Crystal record: Cd2SnGeAs2Sb2 (P1)

This crystal was modelled from CdSnAsSb (Cc) by replacing 50% of the Sn by Pb in an ordered pattern, then replacing Pb by Ge.

Method
We optimised the atoms and lattice with plane-wave r2SCAN in VASP. For comparison we relaxed it with PBEsol (GPAW).

Computing times, on virtual CPUs of a shared Intel Xeon server
Method | k-points | One run
r2SCAN (VASP) | 7×7×6 | not given
r2SCAN (GPAW) | 7×7×6 | 10 min on 8 CPUs
PBEsol (GPAW) | 7×7×6 | 4.6 min on 8 CPUs
OFR2 (VASP) | 7×7×6 | not given
SCAN (VASP) | 7×7×6 | not given
One run is the wall time to compute the 8-atom cell from scratch, at fixed geometry with those k-points, plus any analysis of its bands, orbitals and charges, which differs between methods.

Structure
The crystal is triclinic (P1). Its primitive cell in fractional coordinates:
a, b, c = 6.278, 6.281, 7.461 Å; α, β, γ = 114.38°, 114.14°, 90°
As 0.7545 0.5071 0.261
As 0.5201 0.7422 0.738
Cd 0.8599 0.1336 0.0002
Cd 0.1373 0.8632 0.4998
Ge 0.6381 0.409 0.5
Sn 0.4081 0.6353 0.9999
Sb 0.9952 0.2696 0.7415
Sb 0.2795 0.0328 0.2594

Cd has 2 As at 2.65 to 2.68 and 2 Sb at 2.81 to 2.84 Å; Sn has 2 As at 2.64 to 2.65 and 2 Sb at 2.81 to 2.82 Å; Ge has 2 As at 2.46 to 2.47 and 2 Sb at 2.65 to 2.66 Å.

Properties
Property | Method and value
Formation energy (eV/atom) | r2SCAN gives −0.101, PBEsol gives −0.012
Volume per atom (Å³) | r2SCAN gives 29.93, PBEsol gives 29.22

It has no band gap in r2SCAN. The machine-learned potential SevenNet-0 has no result, as it relaxes the parent to another structure.